Orthorhombic Ti2NbAl9 from first principles

The starting structure is that of TiAl3 (I4/mmm), with 1/3 of the Ti replaced by Nb in one ordered arrangement.

r2SCAN: meta-GGA DFT (our DFT code), gave the structure
HSE06: hybrid DFT (our DFT code), at the r2SCAN geometry
PBEsol: plane-wave DFT (our DFT code), relaxed for itself
PET-MAD-S 1.6: machine-learned potential, relaxed for itself

Computing times, on virtual CPUs of a shared AMD EPYC server
Method | k-points | One run
r2SCAN (our DFT code) | 9×9×9 | 2.3 min on 1 CPU
r2SCAN (VASP) | 9×9×9 | not given
PBEsol (our DFT code) | 9×9×9 | 78 s on 1 CPU
r2SCAN+rVV10+SOC (our DFT code) | 9×9×9 | 4.4 min on 2 CPUs
HSE06 (our DFT code) | 9×9×9 | 2.7 min on 16 CPUs
HSE12s (our DFT code) | 9×9×9 | 2.7 min on 16 CPUs
PET-MAD-S 1.6 | n/a | under 1 s on 1 CPU
One run is the wall time to compute the 12-atom cell from scratch, at fixed geometry with those k-points, plus any analysis of its bands, orbitals and charges, which differs between methods.

HSE06 tends to make a metal's bands too wide and its moments too large, so a GGA is often nearer to measurement. The density of states is a broadened average over interpolated bands, and can be 20% or more from the value at the Fermi level itself.

Formation energy (eV/atom): r2SCAN gives −0.453, PBEsol gives −0.416, PET-MAD-S 1.6 gives −0.451
Volume per atom (Å³): r2SCAN gives 15.69, PBEsol gives 15.60, PET-MAD-S 1.6 gives 15.67
Bulk modulus (GPa): PBEsol gives 119, PET-MAD-S 1.6 gives 106
Density of states within 0.4 eV of E_F (states/eV per atom): r2SCAN gives 0.35, HSE06 gives 0.29, PBEsol gives 0.37
Shear modulus (GPa): PBEsol gives 98, PET-MAD-S 1.6 gives 91
Debye temperature from elasticity (K): PBEsol gives 664, PET-MAD-S 1.6 gives 641
Highest phonon at Γ (cm⁻¹): PBEsol gives 354, PET-MAD-S 1.6 gives 347

It has no band gap in r2SCAN. It has none in HSE06 or HSE12s either.

At 0 K, PBEsol finds no imaginary vibration at the zone centre.

The crystal is orthorhombic (Immm). Its primitive cell in extended XYZ format, in Å:
12
Lattice="3.8214 0 0 -1.9107 4.2936 5.7376 1.9107 -4.2936 5.7376" pbc="T T T"
Al 1.911 0 5.738
Al 0 2.128 5.738
Al 1.911 2.135 7.651
Al 1.911 0 9.547
Al 1.911 -2.135 3.825
Al 3.821 -2.128 5.738
Al 1.911 0 1.928
Al 1.911 -2.135 7.651
Al 1.911 2.135 3.825
Ti 0 0 3.825
Ti 0 0 7.651
Nb 0 0 0